Tetragonal Ag5SbO4Te from first principles

This crystal was built from Ag5PO4Se (P4/nmm) by replacing P by Sb, then replacing Se by Te.

VASP relaxed the cell in r2SCAN, with PBE PAW potentials (O, Ag, Sb, Te), a 520 eV cutoff, Gaussian smearing of 0.1 eV. That geometry also served for the hybrid HSE06 (VASP). A copy was also relaxed with PBEsol (VASP).

Computing times, on virtual CPUs of a shared Intel Xeon server
Method | k-points | One run
r2SCAN (VASP) | 5×5×5 | 3.7 min on 6 CPUs
PBEsol (VASP) | 5×5×5 | 3 min on 4 CPUs
TM (VASP) | 5×5×5 | 9.7 min on 2 CPUs
revTPSS (VASP) | 5×5×5 | 13 min on 2 CPUs
HSE06 (VASP) | 3×3×3 | 25 min on 16 CPUs
One run is the wall time to compute the 22-atom cell from scratch, at fixed geometry with those k-points, plus any analysis of its bands, orbitals and charges, which differs between methods.

Spin-orbit coupling is left out of the properties listed below, though the crystal holds Sb and Te. The density of states is a broadened average over interpolated bands, and can be 20% or more from the value at the Fermi level itself.

Property | r2SCAN | HSE06 | PBEsol
Band gap (eV) | 0.11 | 0.76 | 0.00
Formation energy (eV/atom) | −0.554 | n/a | −0.453
Volume per atom (Å³) | 18.01 | n/a | 17.25
Density of states within 0.4 eV of E_F (states/eV per atom) | n/a | n/a | 0.09

In Quantum ESPRESSO, PBEsol gives a formation energy of −0.407 eV/atom (while in VASP it gives −0.453 eV/atom).

At 0 K, the machine-learned potential SevenNet-l3i5 finds it unstable against strain.

The crystal is tetragonal (P4/nmm). Its primitive cell in extended XYZ format, in Å:
22
Lattice="7.3486 0 0 0 7.3486 0 0 0 7.3375" pbc="T T T"
O 3.674 2.109 6.27
O 0 1.566 1.068
O 1.566 0 6.27
O 2.109 3.674 1.068
O 3.674 5.24 6.27
O 0 5.783 1.068
O 5.783 0 6.27
O 5.24 3.674 1.068
Sb 0 0 0
Sb 3.674 3.674 0
Te 3.674 0 3.591
Te 0 3.674 3.747
Ag 3.674 0 0.248
Ag 0 3.674 7.09
Ag 2.054 5.728 2.202
Ag 1.62 5.295 5.135
Ag 5.295 5.728 2.202
Ag 5.728 5.295 5.135
Ag 5.295 1.62 2.202
Ag 5.728 2.054 5.135
Ag 2.054 1.62 2.202
Ag 1.62 2.054 5.135